Relaxed structures: MgAg3

The outermost plane of Mg on both faces of a (100) film of MgAg3 was replaced by Ca, Zn or Cd. The film has 16 atoms in its cell. They relaxed, at the in-plane lattice that an earlier step gave it.

A (100) film of MgAg3, about 8 Å thick, relaxed in PBEsol (VASP):
16
Lattice="4.0679 0 0 0 8.1951 0 0 0 19.1184" pbc="T T F"
Ag 2.034 0 6.54
Mg 2.034 4.098 6.488
Ag 0 2.011 6.574
Ag 0 6.184 6.574
Ag 0 4.098 8.507
Mg 0 0 8.562
Ag 2.034 2.047 8.553
Ag 2.034 6.148 8.553
Ag 2.034 0 10.612
Ag 0 2.05 10.565
Mg 2.034 4.098 10.557
Ag 0 6.145 10.565
Ag 2.034 2.086 12.545
Ag 2.034 6.109 12.545
Mg 0 0 12.63
Ag 0 4.098 12.578

A (100) film of MgAg3, about 8 Å thick, with Ca for the outermost Mg, relaxed in PBEsol (VASP):
16
Lattice="4.0679 0 0 0 8.1951 0 0 0 19.1416" pbc="T T F"
Ca 2.034 4.098 6.008
Ag 2.034 0 6.502
Ag 0 1.882 6.591
Ag 0 6.313 6.591
Ag 0 4.098 8.443
Ag 2.034 2.049 8.553
Ag 2.034 6.147 8.553
Mg 0 0 8.651
Mg 2.034 4.098 10.491
Ag 0 2.049 10.588
Ag 0 6.146 10.588
Ag 2.034 0 10.699
Ag 2.034 2.216 12.55
Ag 0 4.098 12.64
Ag 2.034 5.98 12.55
Ca 0 0 13.133

A (100) film of MgAg3, about 8 Å thick, with Zn for the outermost Mg, relaxed in PBEsol (VASP):
16
Lattice="4.0679 0 0 0 8.1951 0 0 0 19.1416" pbc="T T F"
Ag 2.034 0 6.54
Ag 0 2.145 6.572
Ag 0 6.05 6.572
Zn 2.034 4.098 6.754
Mg 0 0 8.489
Ag 2.034 2.055 8.553
Ag 0 4.098 8.608
Ag 2.034 6.14 8.553
Ag 2.034 0 10.534
Ag 0 2.042 10.588
Ag 0 6.153 10.588
Mg 2.034 4.098 10.653
Zn 0 0 12.387
Ag 2.034 1.953 12.57
Ag 0 4.098 12.602
Ag 2.034 6.242 12.57

A (100) film of MgAg3, about 8 Å thick, with Cd for the outermost Mg, relaxed in PBEsol (VASP):
16
Lattice="4.0679 0 0 0 8.1951 0 0 0 19.1416" pbc="T T F"
Cd 2.034 4.098 6.447
Ag 2.034 0 6.545
Ag 0 2.029 6.56
Ag 0 6.166 6.56
Mg 0 0 8.533
Ag 2.034 2.048 8.565
Ag 0 4.098 8.56
Ag 2.034 6.147 8.565
Ag 2.034 0 10.582
Ag 0 2.049 10.576
Mg 2.034 4.098 10.609
Ag 0 6.146 10.576
Ag 2.034 2.069 12.582
Ag 0 4.098 12.597
Ag 2.034 6.126 12.582
Cd 0 0 12.695
